Crystal record: SrCaLa2Cu (P4/mmm)

SrCaLa2Cu was derived from SrCaLa2Rh (P4/mmm) by replacing Rh by Cu.

Structure relaxed by r2SCAN in a DFT program. Relaxed separately: the hybrid HSE06.

Computing times, on virtual CPUs of a shared AMD EPYC server
Method | k-points | One run
r2SCAN | 6×6×6 | 44 s on 1 CPU
r2SCAN+SOC | 6×6×6 | 48 s on 2 CPUs
HSE06 | 5×5×5 | 61 s on 2 CPUs
One run is the wall time to compute the 5-atom cell from scratch, at fixed geometry with those k-points, plus any analysis of its bands, orbitals and charges, which differs between methods.

The plasma energy is the unscreened one, from the bands' slopes on the Fermi surface, which was sampled on a fine grid of its own, and not on the k-mesh. It is not the plasmon's energy, which is shifted by transitions between bands. Among metals that have been measured, Drude fits to optical data mostly come within 10% of such values for simple and noble metals. They are up to about 40% lower for transition metals and their compounds, and lower still for strongly correlated ones. The mean over directions is a root mean square. The product ρλ of resistivity and mean free path follows from the Fermi surface alone, which was sampled on a fine grid of its own, and not on the k-mesh. It assumes one mean free path λ for all electrons, and gives neither ρ nor λ by itself. The smaller it is, the less resistivity a thin film's or wire's surfaces add. As a guide to real films it is rough: among metals that have been measured, fits to resistivity against thickness match it for some, and are larger for most, at times tenfold. The mean over directions is a harmonic one. HSE06 tends to make a metal's bands too wide and its moments too large, so a GGA is often nearer to measurement.

Method | Formation energy (eV/atom) | Volume per atom (Å³) | Drude plasma energy (mean over directions), in eV | Resistivity times mean free path, ρλ (mean over directions), in 10⁻¹⁶ Ω m²
r2SCAN | 0.082 | 38.97 | 2.50 | 22.1
HSE06 | 0.088 | 39.80 | n/a | n/a

It has no band gap in r2SCAN. It has none in HSE06 either.

At 0 K, PBEsol in a DFT program finds an imaginary vibration in a supercell of 40 atoms, which may only come from too few k-points, though HSE06 finds no imaginary vibration at the zone centre. In r2SCAN it is unstable against its elements.

The crystal is tetragonal, P4/mmm (No. 123), with a = 5.760 Å, c = 5.874 Å. Its sites are Ca 1c (1/2, 1/2, 0); Sr 1a (0, 0, 0); Cu 1d (1/2, 1/2, 1/2); La 2e (0, 1/2, 1/2).